Zr2TaSe4Te2 (P3m1)

Zr2TaSe4Te2 was built from Hf2TaSe4Te2 (P3m1; itself made from HfSe2 by substitution) by replacing Hf by Zr.

The DFT code relaxed the cell in r2SCAN+D3(BJ), with the DFT code's soft PAW datasets, plane waves to 500 eV, Gaussian smearing of 0.1 eV. A copy was also relaxed with the hybrid HSE06+D3(BJ) and rVV10.

Computing times, on virtual CPUs of a shared AMD EPYC server
Method | k-points | One run
r2SCAN+D3(BJ) | 9×9×2 | 81 s on 1 CPU
rVV10 | 9×9×2 | 55 s on 1 CPU
HSE06+D3(BJ) | 9×9×2 | 83 s on 6 CPUs
One run is the wall time to compute the 9-atom cell from scratch, at fixed geometry with those k-points, plus any analysis of its bands, orbitals and charges, which differs between methods.

HSE06+D3(BJ): In tests on layered crystals, this functional made a layer's own lattice about 1% too small, and put the layers about 3% too close. HSE06+D3(BJ) tends to make a metal's bands too wide and its moments too large, so a GGA is often nearer to measurement. The density of states is a broadened average over interpolated bands, and can be 20% or more from the value at the Fermi level itself.

data_Zr2TaSe4Te2
_symmetry_space_group_name_H-M 'P3m1'
_symmetry_Int_Tables_number 156
_cell_length_a 3.75
_cell_length_b 3.75
_cell_length_c 19.194
_cell_angle_alpha 90
_cell_angle_beta 90
_cell_angle_gamma 120
loop_
_atom_site_label
_atom_site_fract_x
_atom_site_fract_y
_atom_site_fract_z
Se1 0.6667 0.3333 0.2519
Se2 0.6667 0.3333 0.5868
Se3 0.6667 0.3333 0.9092
Se4 0.3333 0.6667 0.7521
Te1 0.3333 0.6667 0.0888
Te2 0.3333 0.6667 0.423
Zr1 0 0 0.9891
Zr2 0 0 0.6698
Ta1 0 0 0.3292

At 0 K, r2SCAN+D3(BJ) finds no imaginary vibration at the zone centre.

Property | Method and value
Formation energy (eV/atom) | r2SCAN+D3(BJ) gives −1.153, HSE06+D3(BJ) gives −1.134, rVV10 gives −0.934
Volume per atom (Å³) | r2SCAN+D3(BJ) gives 25.98, HSE06+D3(BJ) gives 23.77, rVV10 gives 26.62
Bulk modulus (GPa) | rVV10 gives 35
Density of states at E_F (states/eV per atom) | r2SCAN+D3(BJ) gives 0.37, HSE06+D3(BJ) gives 0.31, rVV10 gives 0.43

It has no band gap in r2SCAN+D3(BJ), and the states at the Fermi level are mainly Ta d and Zr d. It has none in HSE06+D3(BJ) either.